Relaxed structures: Sr2AuAl

Films of Sr2AuAl with (11-20) faces were cut to different thicknesses. Each has the bulk's composition, and bare surfaces. The in-plane lattice was held at the bulk's, and all atoms relaxed.

Sr2AuAl (R3m), relaxed in r2SCAN:
{"group": "R3m", "cell": {"a": 4.518, "c": 24.401}, "sites": [["Al", "3a", 0, 0, 0.7538], ["Au", "3a", 0, 0, 0.4202], ["Sr", "3a", 0, 0, 0.001], ["Sr", "3a", 0, 0, 0.1731]]}

The (11-20) surface of Sr2AuAl (R3m), 4.5 Å film, relaxed in r2SCAN:
8
Lattice="8.5399 0.0834 0 -2.4632 7.4282 0 0 0 15.2497" pbc="T T F"
Al 4.395 5.781 6.251
Sr 3.387 2.351 6.532
Sr 7.282 3.683 6.53
Au 6.106 0.702 6.931
Au 4.874 4.416 8.319
Sr 2.156 6.065 8.718
Sr 6.051 7.397 8.72
Al 5.627 2.067 8.998

The (11-20) surface of Sr2AuAl (R3m), 4.5 Å film, relaxed in PBEsol:
8
Lattice="8.2535 0 0 -2.4528 7.397 0 0 0 15.2497" pbc="T T F"
Al 4.191 5.686 6.259
Sr 3.229 2.29 6.53
Sr 7.023 3.604 6.53
Au 5.897 0.639 6.907
Au 4.671 4.337 8.343
Sr 2.003 5.988 8.72
Sr 5.797 7.303 8.72
Al 5.417 1.987 8.991

The (11-20) surface of Sr2AuAl (R3m), 6.7 Å film, relaxed in r2SCAN:
12
Lattice="8.5399 0.0834 0 -2.4632 7.4282 0 0 0 17.4994" pbc="T T F"
Al 4.465 5.638 6.45
Sr 3.38 2.429 6.494
Sr 7.238 3.702 6.504
Au 6.128 0.606 6.715
Sr 0.015 0.103 8.75
Al 5.623 1.988 8.75
Au 4.903 4.478 8.75
Sr 2.009 6.149 8.75
Au 6.128 0.606 10.784
Sr 3.38 2.429 11.006
Sr 7.238 3.702 10.995
Al 4.465 5.638 11.05

The (11-20) surface of Sr2AuAl (R3m), 6.7 Å film, relaxed in PBEsol:
12
Lattice="8.2535 0 0 -2.4528 7.397 0 0 0 17.4994" pbc="T T F"
Al 4.246 5.553 6.433
Sr 3.231 2.358 6.5
Sr 6.981 3.627 6.507
Au 5.923 0.559 6.692
Sr 0.017 0.087 8.75
Al 5.446 1.913 8.75
Au 4.67 4.38 8.75
Sr 1.873 6.083 8.75
Au 5.923 0.559 10.807
Sr 3.231 2.358 10.999
Sr 6.981 3.627 10.992
Al 4.246 5.553 11.067

The (11-20) surface of Sr2AuAl (R3m), 9.0 Å film, relaxed in r2SCAN:
16
Lattice="8.5399 0.0834 0 -2.4632 7.4282 0 0 0 19.749" pbc="T T F"
Al 4.458 5.639 6.402
Sr 3.391 2.428 6.583
Sr 7.253 3.692 6.583
Au 6.138 0.588 6.807
Sr 0.038 0.056 8.746
Au 4.896 4.455 8.65
Sr 1.977 6.144 8.733
Al 5.648 1.946 8.883
Al 4.417 5.66 10.866
Sr 3.208 2.43 11.016
Sr -1.193 3.771 11.003
Au 6.128 0.741 11.099
Au 4.907 4.302 12.942
Sr 2.16 6.142 13.166
Sr 6.022 7.407 13.166
Al 5.689 1.925 13.347

The (11-20) surface of Sr2AuAl (R3m), 9.0 Å film, relaxed in PBEsol:
16
Lattice="8.2535 0 0 -2.4528 7.397 0 0 0 19.749" pbc="T T F"
Al 4.241 5.551 6.404
Sr 3.247 2.359 6.566
Sr 6.984 3.618 6.571
Au 5.929 0.536 6.782
Sr 0.043 0.051 8.746
Au 4.679 4.361 8.672
Sr 1.851 6.084 8.743
Al 5.454 1.876 8.862
Al 4.227 5.575 10.887
Sr 3.078 2.386 11.006
Sr -1.184 3.749 11.003
Au 5.905 0.663 11.077
Au 4.703 4.235 12.967
Sr 2.021 6.057 13.183
Sr 5.758 7.316 13.178
Al 5.468 1.852 13.345
